Cs3KRb2Au3F3 (Cm)

Cs3KRb2Au3F3 was built from CsRbAuCl (R3m) by replacing 33.3% of the Rb by K in an ordered pattern, then replacing Cl by F.

How was it computed?
Structure relaxed by r2SCAN in our DFT code. Also run on that structure: the hybrid HSE06 (Quantum ESPRESSO). Relaxed separately: PBEsol (our DFT code).

Computing times, on virtual CPUs of a shared AMD EPYC server
Method | k-points | One run
r2SCAN (our DFT code) | 3×3×3 | 67 s on 1 CPU
PBEsol (our DFT code) | 3×3×3 | 45 s on 1 CPU
MS-B86bl (VASP) | 3×3×3 | not given
HSE06 (Quantum ESPRESSO) | 2×2×2 | not given
CAM-B3LYP (our DFT code) | 2×2×2 | 91 s on 1 CPU
One run is the wall time to compute the 12-atom cell from scratch, at fixed geometry with those k-points, plus any analysis of its bands, orbitals and charges, which differs between methods.

Where are the atoms?
data_Cs3KRb2Au3F3
_symmetry_space_group_name_H-M 'Cm'
_symmetry_Int_Tables_number 8
_cell_length_a 7.397
_cell_length_b 12.864
_cell_length_c 8.371
_cell_angle_alpha 90
_cell_angle_beta 106.85
_cell_angle_gamma 90
loop_
_atom_site_label
_atom_site_fract_x
_atom_site_fract_y
_atom_site_fract_z
F1 0.7415 0 0.2389
F2 0.2531 0.1643 0.2525
K1 0.4646 0 0.3768
Rb1 0.4934 0.3344 0.4734
Cs1 0.0163 0 0.0431
Cs2 0.0061 0.3185 0.0379
Au1 0.1871 0.3841 0.7148
Au2 0.3438 0 0.7212

What does the calculation predict?
Property | r2SCAN | HSE06 | PBEsol
Band gap (eV) | 1.49 | 1.67 | 1.09
Formation energy (eV/atom) | −1.539 | n/a | −1.358
Volume per atom (Å³) | 31.77 | n/a | 30.84
Mean static permittivity | 9.9 | n/a | n/a
Bulk modulus (GPa) | n/a | n/a | 15

In r2SCAN the gap is direct. CAM-B3LYP typically makes a semiconductor's gap 2.5 eV too wide. The hybrid CAM-B3LYP in our DFT code disagrees on the band gap, giving 3.99 eV.

What is known of its stability?
At 0 K, r2SCAN finds no imaginary vibration at the zone centre, though PBEsol finds a vibration that is very soft or unstable.